Relaxed structures: Ge2SeTe

A uniaxial stress strained Ge2SeTe along [010]. Positive strain is tensile. Indices refer to the conventional cell of the ordered crystal (Cm). On the hexagonal axes of the simpler crystal in which Se and Te aren't told apart, [010] is of the type <11-20>. The atoms and the rest of the lattice relaxed, so that the only stress is the imposed one.

Ge2SeTe (Cm), relaxed in r2SCAN (VASP):
{"group": "Cm", "cell": {"a": 13.649, "b": 4.06, "c": 11.979, "beta": 109.69}, "sites": [["Ge", "2a", 0.0012, 0, 0.4944], ["Ge", "2a", 0.1575, 0.5, 0.3392], ["Ge", "2a", 0.1587, 0.5, 0.827], ["Ge", "2a", 0.3279, 0, 0.674], ["Ge", "2a", 0.3361, 0, 0.174], ["Ge", "2a", 0.4982, 0.5, 0.9848], ["Se", "2a", 0.0229, 0, 0.7812], ["Se", "2a", 0.0253, 0, 0.2892], ["Se", "2a", 0.196, 0.5, 0.6285], ["Te", "2a", 0.1885, 0.5, 0.1211], ["Te", "2a", 0.3495, 0, 0.9413], ["Te", "2a", 0.3526, 0, 0.4451]]}

Ge2SeTe (Cm), relaxed in PBEsol (GPAW):
{"group": "Cm", "cell": {"a": 13.409, "b": 4.042, "c": 11.614, "beta": 113.83}, "sites": [["Ge", "2a", 0.0021, 0, 0.994], ["Ge", "2a", 0.0115, 0, 0.5043], ["Ge", "2a", 0.1594, 0.5, 0.8285], ["Ge", "2a", 0.1634, 0.5, 0.3445], ["Ge", "2a", 0.3339, 0, 0.6776], ["Ge", "2a", 0.344, 0, 0.1822], ["Se", "2a", 0.0117, 0, 0.775], ["Se", "2a", 0.02, 0, 0.2827], ["Se", "2a", 0.1892, 0.5, 0.6162], ["Te", "2a", 0.1855, 0.5, 0.1132], ["Te", "2a", 0.3426, 0, 0.9385], ["Te", "2a", 0.3513, 0, 0.443]]}

Ge2SeTe (Cm), -0.75% uniaxial strain along [010], relaxed in r2SCAN (VASP):
{"group": "Cm", "cell": {"a": 13.718, "b": 4.029, "c": 11.984, "beta": 109.49}, "sites": [["Ge", "2a", 0.0008, 0, 0.4942], ["Ge", "2a", 0.1574, 0.5, 0.3391], ["Ge", "2a", 0.1585, 0.5, 0.8273], ["Ge", "2a", 0.3275, 0, 0.674], ["Ge", "2a", 0.3358, 0, 0.174], ["Ge", "2a", 0.498, 0.5, 0.9848], ["Se", "2a", 0.0235, 0, 0.7814], ["Se", "2a", 0.0256, 0, 0.2892], ["Se", "2a", 0.1961, 0.5, 0.6287], ["Te", "2a", 0.1887, 0.5, 0.1211], ["Te", "2a", 0.3498, 0, 0.9412], ["Te", "2a", 0.3526, 0, 0.4448]]}

Ge2SeTe (Cm), -0.75% uniaxial strain along [010], relaxed in PBEsol (GPAW):
{"group": "Cm", "cell": {"a": 13.465, "b": 4.012, "c": 11.61, "beta": 113.72}, "sites": [["Ge", "2a", 0.0019, 0, 0.9943], ["Ge", "2a", 0.0111, 0, 0.5044], ["Ge", "2a", 0.159, 0.5, 0.8288], ["Ge", "2a", 0.1631, 0.5, 0.3446], ["Ge", "2a", 0.3334, 0, 0.6775], ["Ge", "2a", 0.3438, 0, 0.1822], ["Se", "2a", 0.0122, 0, 0.775], ["Se", "2a", 0.0203, 0, 0.2826], ["Se", "2a", 0.1894, 0.5, 0.6161], ["Te", "2a", 0.1857, 0.5, 0.1131], ["Te", "2a", 0.343, 0, 0.9385], ["Te", "2a", 0.3515, 0, 0.4429]]}

Ge2SeTe (Cm), +0.75% uniaxial strain along [010], relaxed in r2SCAN (VASP):
{"group": "Cm", "cell": {"a": 13.585, "b": 4.09, "c": 11.975, "beta": 109.88}, "sites": [["Ge", "2a", 0.0017, 0, 0.4947], ["Ge", "2a", 0.1577, 0.5, 0.3392], ["Ge", "2a", 0.1587, 0.5, 0.8265], ["Ge", "2a", 0.3281, 0, 0.6738], ["Ge", "2a", 0.3364, 0, 0.174], ["Ge", "2a", 0.4984, 0.5, 0.9848], ["Se", "2a", 0.0223, 0, 0.7811], ["Se", "2a", 0.0251, 0, 0.2894], ["Se", "2a", 0.1958, 0.5, 0.6282], ["Te", "2a", 0.1884, 0.5, 0.1211], ["Te", "2a", 0.3492, 0, 0.9415], ["Te", "2a", 0.3526, 0, 0.4455]]}

Ge2SeTe (Cm), +0.75% uniaxial strain along [010], relaxed in PBEsol (GPAW):
{"group": "Cm", "cell": {"a": 13.356, "b": 4.072, "c": 11.617, "beta": 113.94}, "sites": [["Ge", "2a", 0.0022, 0, 0.9938], ["Ge", "2a", 0.0118, 0, 0.5042], ["Ge", "2a", 0.1597, 0.5, 0.8282], ["Ge", "2a", 0.1636, 0.5, 0.3445], ["Ge", "2a", 0.3344, 0, 0.6777], ["Ge", "2a", 0.3443, 0, 0.1822], ["Se", "2a", 0.0112, 0, 0.775], ["Se", "2a", 0.0197, 0, 0.2829], ["Se", "2a", 0.189, 0.5, 0.6163], ["Te", "2a", 0.1853, 0.5, 0.1133], ["Te", "2a", 0.3421, 0, 0.9386], ["Te", "2a", 0.3511, 0, 0.4432]]}

Ge2SeTe (Cm), +1.5% uniaxial strain along [010], relaxed in r2SCAN (VASP):
{"group": "Cm", "cell": {"a": 13.522, "b": 4.121, "c": 11.972, "beta": 110.04}, "sites": [["Ge", "2a", 0.0021, 0, 0.4948], ["Ge", "2a", 0.1578, 0.5, 0.3393], ["Ge", "2a", 0.1589, 0.5, 0.8261], ["Ge", "2a", 0.3285, 0, 0.6738], ["Ge", "2a", 0.3366, 0, 0.174], ["Ge", "2a", 0.4986, 0.5, 0.9848], ["Se", "2a", 0.0218, 0, 0.781], ["Se", "2a", 0.0248, 0, 0.2895], ["Se", "2a", 0.1957, 0.5, 0.628], ["Te", "2a", 0.1882, 0.5, 0.1211], ["Te", "2a", 0.3489, 0, 0.9417], ["Te", "2a", 0.3526, 0, 0.4458]]}

Ge2SeTe (Cm), +1.5% uniaxial strain along [010], relaxed in PBEsol (GPAW):
{"group": "Cm", "cell": {"a": 13.306, "b": 4.103, "c": 11.621, "beta": 114.07}, "sites": [["Ge", "2a", 0.0024, 0, 0.9935], ["Ge", "2a", 0.0122, 0, 0.5041], ["Ge", "2a", 0.1602, 0.5, 0.8279], ["Ge", "2a", 0.1639, 0.5, 0.3445], ["Ge", "2a", 0.3349, 0, 0.6778], ["Ge", "2a", 0.3445, 0, 0.1822], ["Se", "2a", 0.0106, 0, 0.775], ["Se", "2a", 0.0193, 0, 0.2831], ["Se", "2a", 0.1888, 0.5, 0.6164], ["Te", "2a", 0.185, 0.5, 0.1134], ["Te", "2a", 0.3417, 0, 0.9386], ["Te", "2a", 0.3508, 0, 0.4433]]}

Ge2SeTe (Cm), +1.5% uniaxial strain along [010], other dimensions held, relaxed in r2SCAN (VASP):
{"group": "Cm", "cell": {"a": 13.647, "b": 4.121, "c": 11.979, "beta": 109.69}, "sites": [["Ge", "2a", 0.001, 0, 0.4943], ["Ge", "2a", 0.1573, 0.5, 0.3393], ["Ge", "2a", 0.1585, 0.5, 0.8265], ["Ge", "2a", 0.3272, 0, 0.6733], ["Ge", "2a", 0.3355, 0, 0.1734], ["Ge", "2a", 0.498, 0.5, 0.9847], ["Se", "2a", 0.0233, 0, 0.7817], ["Se", "2a", 0.0259, 0, 0.29], ["Se", "2a", 0.1961, 0.5, 0.6284], ["Te", "2a", 0.1888, 0.5, 0.1213], ["Te", "2a", 0.3498, 0, 0.9415], ["Te", "2a", 0.3531, 0, 0.4455]]}

Ge2SeTe (Cm), +1.5% uniaxial strain along [010], other dimensions held, relaxed in PBEsol (GPAW):
{"group": "Cm", "cell": {"a": 13.407, "b": 4.103, "c": 11.612, "beta": 113.83}, "sites": [["Ge", "2a", 0.0017, 0, 0.9938], ["Ge", "2a", 0.0108, 0, 0.5039], ["Ge", "2a", 0.1594, 0.5, 0.8283], ["Ge", "2a", 0.1628, 0.5, 0.3445], ["Ge", "2a", 0.3332, 0, 0.6772], ["Ge", "2a", 0.3431, 0, 0.1817], ["Se", "2a", 0.0125, 0, 0.7755], ["Se", "2a", 0.0205, 0, 0.2831], ["Se", "2a", 0.1898, 0.5, 0.6165], ["Te", "2a", 0.1858, 0.5, 0.1133], ["Te", "2a", 0.3431, 0, 0.9387], ["Te", "2a", 0.3517, 0, 0.4432]]}
